Relaxed structures: PuRhGa

One point defect at a time was put into PuRhGa: Rh vacancy (next to 3 Ga and 6 Pu); Rh-on-Pu antisite; He interstitial. The perfect cell has 27 atoms. In each cell the atoms and the lattice relaxed.

PuRhGa (P31m), spin-polarized, not the ground state, relaxed in PBEsol:
{"group": "P31m", "cell": {"a": 6.945, "c": 3.932}, "sites": [["Ga", "3c", 0, 0.2431, 0.9999], ["Pu", "3c", 0, 0.583, 0.5], ["Rh", "1a", 0, 0, 0.5], ["Rh", "2b", "1/3", "2/3", 0.0001]]}

A neutral Rh vacancy (next to 3 Ga and 6 Pu) in PuRhGa (P31m), 27-atom cell, spin-polarized, not the ground state, relaxed in PBEsol:
{"group": "R3", "cell": {"a": 11.924, "c": 11.898}, "sites": [["Ga", "9b", 0.0773, 0.5851, 0.666], ["Ga", "9b", 0.0793, 0.5838, 0], ["Ga", "9b", 0.0798, 0.5857, 0.3338], ["Pu", "9b", 0.1901, 0.0539, 0.1648], ["Pu", "9b", 0.1908, 0.0536, 0.8348], ["Pu", "9b", 0.1925, 0.472, 0.1671], ["Rh", "3a", 0, 0, 0.3324], ["Rh", "3a", 0, 0, 0.668], ["Rh", "9b", 0, 0.3299, 0.0001], ["Rh", "9b", 0.0001, 0.6675, 0.4999]]}

A neutral Rh-on-Pu antisite in PuRhGa (P31m), 27-atom cell, spin-polarized, not the ground state, relaxed in PBEsol:
27
Lattice="6.9761 -0.0048 3.7912 -3.4865 6.0388 3.781 -3.4839 -6.0439 3.7912" pbc="T T T"
Rh 0.233 -0.404 1.485
Pu -1.461 -2.525 1.858
Pu 2.917 0.002 1.858
Rh -1.262 2.185 1.92
Ga -2.39 4.139 3.312
Ga -1.625 0.125 3.501
Ga 0.704 1.47 3.501
Ga 0.844 -1.461 3.712
Rh -0.034 -3.984 3.838
Rh 3.467 -1.963 3.838
Rh -3.414 -1.84 3.904
Rh 3.3 2.037 3.904
Ga -2.766 -4.353 3.955
Ga 5.152 0.219 3.955
Rh -0.047 0.081 5.62
Pu -1.447 2.506 5.61
Pu -1.342 -2.376 5.713
Pu 2.728 -0.025 5.713
Pu -3.987 0.123 5.731
Pu 1.888 3.514 5.731
Pu 1.976 -3.423 5.818
Rh -3.329 -1.95 7.457
Rh 3.353 1.908 7.457
Ga -1.593 0.067 7.702
Ga 0.739 1.413 7.702
Ga 0.967 -1.675 8.036
Rh -0.018 0.031 9.75

A neutral He interstitial in PuRhGa (P31m), 27-atom cell, spin-polarized, not the ground state, relaxed in PBEsol:
28
Lattice="6.9596 0.0125 3.996 -3.4689 5.9891 3.9967 -3.491 -6.001 3.9959" pbc="T T T"
Pu -1.441 -2.435 2.032
Rh 0.022 0.077 2.003
Pu 2.846 0.166 2.015
Pu -1.458 2.55 1.952
Ga -2.677 -4.487 3.978
Rh -0.061 -3.908 4.02
Ga 0.846 -1.368 4.015
Ga 5.258 0.039 4.007
Ga -1.689 0.063 3.971
Ga 0.817 1.579 4.009
Ga -2.613 4.593 4.011
Rh 3.442 -1.887 4.326
Pu -4.103 0.073 5.95
Pu 1.982 -3.447 6.027
Pu -1.465 -2.409 5.955
Rh -0.041 0.117 5.993
Pu 2.866 0.117 6.023
Pu -1.585 2.471 6.009
Pu 2.162 3.55 5.995
He 0.016 3.972 5.999
Rh -3.511 -1.902 7.685
Rh 0.007 -3.925 7.98
Rh 3.456 -1.917 7.958
Ga 0.821 -1.357 7.96
Ga -1.734 0.046 8.01
Ga 0.789 1.569 7.996
Rh 3.442 2.037 7.986
Rh -0.024 0.045 9.987
